Tetragonal MnFe4Co2Ni3 from first principles

MnFe4Co2Ni3 was derived from MnFe4Pd2Ni3 (P4mm; itself made from NiFe by substitution) by replacing Pd by Co.

Method
The geometry is from PBE (VASP, 500 eV cutoff) under symmetry constraints. Single-point runs followed with r2SCAN (VASP). Values from the machine-learned potential PET-OMat-S follow a separate relaxation.

Computing times, on virtual CPUs of a shared server
Method | k-points | One run
PBE (VASP) | 12×12×2 | 4.4 min on 12 CPUs
r2SCAN (VASP) | 12×12×2 | 11 min on 12 CPUs
PET-OMat-S | n/a | under 1 s on 1 CPU
One run is the wall time to compute the 10-atom cell from scratch, at fixed geometry with those k-points, plus any analysis of its bands, orbitals and charges, which differs between methods.

The density of states is a broadened average over interpolated bands, and can be 20% or more from the value at the Fermi level itself. The formation energy's elemental references include antiferromagnetic fcc Mn. The spins were started parallel, and another order may lie lower.

Structure
data_MnFe4Co2Ni3
_symmetry_space_group_name_H-M 'P4mm'
_symmetry_Int_Tables_number 99
_cell_length_a 2.498
_cell_length_b 2.498
_cell_length_c 17.821
_cell_angle_alpha 90
_cell_angle_beta 90
_cell_angle_gamma 90
loop_
_atom_site_label
_atom_site_fract_x
_atom_site_fract_y
_atom_site_fract_z
Mn1 0 0 0.7959
Fe1 0 0 0.9979
Fe2 0 0 0.1995
Fe3 0 0 0.4017
Fe4 0 0 0.6037
Ni1 0.5 0.5 0.0985
Ni2 0.5 0.5 0.3008
Ni3 0.5 0.5 0.8956
Co1 0.5 0.5 0.5028
Co2 0.5 0.5 0.7036

Properties
Formation energy (eV/atom): PBE gives 0.000, PET-OMat-S gives −0.012
Spin moment per atom (μB): PBE gives 1.46, r2SCAN gives 2.00
Volume per atom (Å³): PBE gives 11.12, PET-OMat-S gives 11.10
Bulk modulus (GPa): PET-OMat-S gives 145
Density of states at E_F (states/eV per atom): PBE gives 1.05, r2SCAN gives 0.68

It has no band gap in PBE, and the states at the Fermi level are mainly Fe d and Co d.

Stability
At 0 K, PET-OMat-S finds no imaginary vibration at the zone centre.